Relaxed structures: AgCu2Sn

Films of AgCu2Sn with (100) faces were cut to different thicknesses. Each has the bulk's composition, and bare surfaces. Indices refer to the conventional cell of the ordered crystal (Ama2). On the hexagonal axes of the simpler crystal in which Cu and Ag aren't told apart, (100) is of the type {0001}. The in-plane lattice was held at the bulk's, and all atoms relaxed.

The (100) surface of AgCu2Sn (Ama2), 4.4 Å film, relaxed in PBE (VASP):
8
Lattice="5.8503 0.0002 0 -2.8717 5.0351 0 0 0 15.2247" pbc="T T F"
Ag 4.455 0.836 6.338
Sn 0.058 3.372 6.491
Cu 1.412 0.777 6.62
Cu 2.991 3.437 6.627
Cu -1.502 4.211 8.598
Cu 1.591 4.216 8.605
Sn 2.918 1.667 8.734
Ag -0.009 1.626 8.887

The (100) surface of AgCu2Sn (Ama2), 6.7 Å film, relaxed in PBE (VASP):
12
Lattice="5.8503 0.0002 0 -2.8717 5.0351 0 0 0 17.4494" pbc="T T F"
Ag 4.397 0.846 6.316
Sn 0.078 3.355 6.319
Cu 1.441 0.705 6.597
Cu 3 3.571 6.739
Ag -0.022 1.546 8.725
Sn 2.886 1.721 8.725
Cu -1.301 4.17 8.725
Cu 1.404 4.154 8.725
Cu 3 3.571 10.71
Cu 1.441 0.705 10.852
Ag 4.397 0.846 11.133
Sn 0.078 3.355 11.131

The (100) surface of AgCu2Sn (Ama2), 8.9 Å film, relaxed in PBE (VASP):
16
Lattice="5.8503 0.0002 0 -2.8717 5.0351 0 0 0 19.6741" pbc="T T F"
Ag 4.476 0.829 6.328
Sn 0.061 3.411 6.372
Cu 1.435 0.685 6.599
Cu 3.044 3.552 6.707
Sn 2.912 1.696 8.627
Ag 0.033 1.646 8.716
Cu 1.518 4.17 8.729
Cu -1.438 4.223 8.813
Cu 1.488 0.817 10.945
Cu 2.948 3.388 10.861
Ag 4.416 0.81 10.958
Sn 0.036 3.392 11.047
Cu -1.628 4.224 12.967
Cu 1.659 4.149 13.075
Ag -0.014 1.604 13.347
Sn 2.883 1.684 13.302
